Relaxed structures: Ag3TeS3F

In Ag3TeS3F, a fraction x of the S atoms was replaced by Se. Every composition used one cell of 8 atoms with 3 of these sites, and the atoms and the lattice relaxed.

Ag3TeS3F (R3m), relaxed in r2SCAN (VASP):
{"group": "R3m", "cell": {"a": 7.576, "c": 11.423}, "sites": [["Ag", "9b", 0.0236, 0.5118, 0.6618], ["F", "3a", 0, 0, 0.3379], ["S", "9b", 0.0122, 0.5061, 0.4419], ["Te", "3a", 0, 0, 0.6795]]}

Ag3TeS3F (R3m), relaxed in PBEsol (VASP):
{"group": "R3m", "cell": {"a": 7.491, "c": 11.2}, "sites": [["Ag", "9b", 0.0258, 0.5129, 0.6597], ["F", "3a", 0, 0, 0.35], ["S", "9b", 0.0072, 0.5036, 0.4412], ["Te", "3a", 0, 0, 0.676]]}

Ag3TeSeS2F (Cm), relaxed in PBEsol (VASP):
{"group": "Cm", "cell": {"a": 8.185, "b": 7.368, "c": 6.039, "beta": 97.7}, "sites": [["Ag", "2a", 0.2479, 0, 0.3321], ["Ag", "4b", 0.394, 0.3002, 0.8447], ["F", "2a", 0.3599, 0, 0.6791], ["S", "4b", 0.1705, 0.2493, 0.0691], ["Se", "2a", 0.4433, 0.5, 0.5154], ["Te", "2a", 0.1484, 0.5, 0.317]]}

Ag3TeSeS2F (Cm), relaxed in HSE06 (VASP):
{"group": "Cm", "cell": {"a": 8.84, "b": 7.685, "c": 6.044, "beta": 100.88}, "sites": [["Ag", "2a", 0.1813, 0, 0.3128], ["Ag", "4b", 0.4106, 0.2659, 0.8506], ["F", "2a", 0.331, 0, 0.6698], ["S", "4b", 0.1879, 0.2634, 0.066], ["Se", "2a", 0.4422, 0.5, 0.5438], ["Te", "2a", 0.1771, 0.5, 0.3116]]}

Ag3TeSe2SF (Cm), relaxed in PBEsol (VASP):
{"group": "Cm", "cell": {"a": 8.994, "b": 7.807, "c": 5.693, "beta": 100.15}, "sites": [["Ag", "2a", 0.1306, 0, 0.3255], ["Ag", "4b", 0.4289, 0.2532, 0.8324], ["F", "2a", 0.329, 0, 0.6655], ["S", "2a", 0.4305, 0.5, 0.5636], ["Se", "4b", 0.1999, 0.246, 0.0609], ["Te", "2a", 0.1809, 0.5, 0.3301]]}

Ag3TeSe2SF (Cm), relaxed in HSE06 (VASP):
{"group": "Cm", "cell": {"a": 9.15, "b": 7.918, "c": 5.904, "beta": 100.85}, "sites": [["Ag", "2a", 0.1432, 0, 0.3332], ["Ag", "4b", 0.4251, 0.2557, 0.8285], ["F", "2a", 0.3269, 0, 0.674], ["S", "2a", 0.4274, 0.5, 0.5511], ["Se", "4b", 0.198, 0.2526, 0.0658], ["Te", "2a", 0.185, 0.5, 0.3244]]}

Ag3TeSe3F (R3m), relaxed in PBEsol (VASP):
{"group": "R3m", "cell": {"a": 7.839, "c": 11.632}, "sites": [["Ag", "9b", 0.0092, 0.5046, 0.665], ["F", "3a", 0, 0, 0.3284], ["Se", "9b", 0.1677, 0.3355, 0.7753], ["Te", "3a", 0, 0, 0.6793]]}

Ag3TeSe3F (R3m), relaxed in HSE06 (VASP):
{"group": "R3m", "cell": {"a": 7.965, "c": 11.953}, "sites": [["Ag", "9b", 0.0056, 0.5028, 0.6666], ["F", "3a", 0, 0, 0.3241], ["Se", "9b", 0.0064, 0.5032, 0.4407], ["Te", "3a", 0, 0, 0.6827]]}
